HfZr2VSe8 (P2/m)

HfZr2VSe8 was built from HfZr2TaSe8 (P2/m; itself made from HfSe2 by substitution) by replacing Ta by V.

How was it computed?
Structure relaxed by rev-vdW-DF2 in the program VASP. Also run on that structure: r2SCAN+rVV10 (VASP).

Computing times, on virtual CPUs of a shared Intel Xeon server
Method | k-points | One run
rev-vdW-DF2 (VASP) | 5×9×3 | 3.3 min on 16 CPUs
r2SCAN+rVV10 (VASP) | 5×9×3 | 18 min on 6 CPUs
One run is the wall time to compute the 12-atom cell from scratch, at fixed geometry with those k-points, plus any analysis of its bands, orbitals and charges, which differs between methods.

The density of states is a broadened average over interpolated bands, and can be 20% or more from the value at the Fermi level itself. The spins were started parallel, and another order may lie lower.

What does the calculation predict?
Formation energy (eV/atom): rev-vdW-DF2 gives −1.156
Spin moment per atom (μB): rev-vdW-DF2 gives 0.10, r2SCAN+rVV10 gives 0.10
Volume per atom (Å³): rev-vdW-DF2 gives 23.69
Density of states within 0.4 eV of E_F (states/eV per atom): rev-vdW-DF2 gives 0.37, r2SCAN+rVV10 gives 0.27

It has no band gap in rev-vdW-DF2, and the states at the Fermi level are mainly V d and Se p.

Where are the atoms?
The crystal is monoclinic (P2/m). Its primitive cell in POSCAR format:
HfZr2VSe8
1.0
6.359 0 0
0 3.673 0
-0.0121 0 12.1725
Se Zr Hf V
8 2 1 1
Direct
0.1493 0.5 0.3763
0.336 0 0.1334
0.1687 0.5 0.8666
0.3198 0 0.6296
0.6802 0 0.3704
0.8313 0.5 0.1334
0.664 0 0.8666
0.8507 0.5 0.6237
0 0 0
0.5 0.5 0.5
0.5 0.5 0
0 0 0.5